Relaxed structures: InTe

Films of InTe with (110) faces were cut to different thicknesses. Each has the bulk's composition, and bare surfaces. The in-plane lattice was held at the bulk's, and all atoms relaxed.

The (110) surface of InTe (Fm-3m), 6.7 Å film, relaxed in PBE (GPAW):
6
Lattice="4.4295 0 0 0 6.2642 0 0 0 17.4456" pbc="T T F"
Te 2.215 0 6.566
In 2.215 3.132 6.592
In 0 0 8.723
Te 0 3.132 8.723
Te 2.215 0 10.88
In 2.215 3.132 10.853

The (110) surface of InTe (Fm-3m), 11.1 Å film, relaxed in PBE (GPAW):
10
Lattice="4.4295 0 0 0 6.2642 0 0 0 21.8911" pbc="T T F"
Te 2.215 0 6.481
In 2.215 3.132 6.624
In 0 0 8.582
Te 0 3.132 8.735
Te 2.215 0 10.946
In 2.215 3.132 10.946
Te 0 3.132 13.156
In 0 0 13.309
In 2.215 3.132 15.267
Te 2.215 0 15.41

The (110) surface of InTe (Fm-3m), 15.6 Å film, relaxed in PBE (GPAW):
14
Lattice="4.4295 0 0 0 6.2642 0 0 0 26.3367" pbc="T T F"
Te 2.215 0 6.502
In 2.215 3.132 6.678
In 0 0 8.552
Te 0 3.132 8.829
Te 2.215 0 10.961
In 2.215 3.132 11.01
In 0 0 13.168
Te 0 3.132 13.168
In 2.215 3.132 15.327
Te 2.215 0 15.376
Te 0 3.132 17.508
In 0 0 17.785
In 2.215 3.132 19.659
Te 2.215 0 19.834

The (110) surface of InTe (Fm-3m), 20.0 Å film, relaxed in PBE (GPAW):
18
Lattice="4.4295 0 0 0 6.2642 0 0 0 30.7822" pbc="T T F"
Te 2.215 0 6.444
In 2.215 3.132 6.678
In 0 0 8.486
Te 0 3.132 8.835
Te 2.215 0 11.022
In 2.215 3.132 11.018
In 0 0 13.118
Te 0 3.132 13.279
Te 2.215 0 15.391
In 2.215 3.132 15.391
Te 0 3.132 17.503
In 0 0 17.664
Te 2.215 0 19.76
In 2.215 3.132 19.764
Te 0 3.132 21.948
In 0 0 22.296
In 2.215 3.132 24.104
Te 2.215 0 24.338
